Relaxed structures: Mn2NiAuSb2

One point defect at a time was put into Mn2NiAuSb2: Mn vacancy (4-fold site); Au-on-Ni antisite; Sb-on-Au antisite. The perfect cell has 24 atoms. Its lattice was held, and the atoms relaxed.

A neutral Mn vacancy (4-fold site) in Mn2NiAuSb2 (R3m), 24-atom cell, spin-polarized, relaxed in PBEsol:
{"group": "R3m", "cell": {"a": 8.562, "c": 21.332}, "sites": [["Au", "3a", 0, 0, 0.6245], ["Au", "9b", 0.0015, 0.5008, 0.6231], ["Mn", "3a", 0, 0, 0.7557], ["Mn", "9b", 0.0014, 0.5007, 0.7544], ["Mn", "9b", 0.167, 0.334, 0.5758], ["Ni", "3a", 0, 0, 0.1238], ["Ni", "9b", 0.1674, 0.3348, 0.4599], ["Sb", "3a", 0, 0, 0.0095], ["Sb", "3a", 0, 0, 0.4934], ["Sb", "9b", 0.0041, 0.502, 0.009], ["Sb", "9b", 0.1691, 0.3381, 0.8279]]}

A neutral Au-on-Ni antisite in Mn2NiAuSb2 (R3m), 24-atom cell, spin-polarized, relaxed in PBEsol:
{"group": "R3m", "cell": {"a": 8.562, "c": 21.332}, "sites": [["Au", "3a", 0, 0, 0.1271], ["Au", "3a", 0, 0, 0.6231], ["Au", "9b", 0.1675, 0.335, 0.9572], ["Mn", "3a", 0, 0, 0.2494], ["Mn", "3a", 0, 0, 0.7523], ["Mn", "9b", 0.0008, 0.5004, 0.2428], ["Mn", "9b", 0.173, 0.346, 0.0868], ["Ni", "9b", 0.002, 0.501, 0.1261], ["Sb", "3a", 0, 0, 0.0018], ["Sb", "3a", 0, 0, 0.4943], ["Sb", "9b", 0.0192, 0.5096, 0.4954], ["Sb", "9b", 0.1672, 0.3345, 0.3424]]}

A neutral Sb-on-Au antisite in Mn2NiAuSb2 (R3m), 24-atom cell, spin-polarized, relaxed in PBEsol:
{"group": "R3m", "cell": {"a": 8.562, "c": 21.332}, "sites": [["Au", "9b", 0.1673, 0.3345, 0.467], ["Mn", "3a", 0, 0, 0.2783], ["Mn", "3a", 0, 0, 0.7458], ["Mn", "9b", 0.0222, 0.5111, 0.7573], ["Mn", "9b", 0.1677, 0.3354, 0.5983], ["Ni", "3a", 0, 0, 0.6326], ["Ni", "9b", 0.0042, 0.5021, 0.6367], ["Sb", "3a", 0, 0, 0.0194], ["Sb", "3a", 0, 0, 0.5171], ["Sb", "3a", 0, 0, 0.8725], ["Sb", "9b", 0.1678, 0.3356, 0.3377], ["Sb", "9b", 0.2107, 0.4215, 0.8476]]}
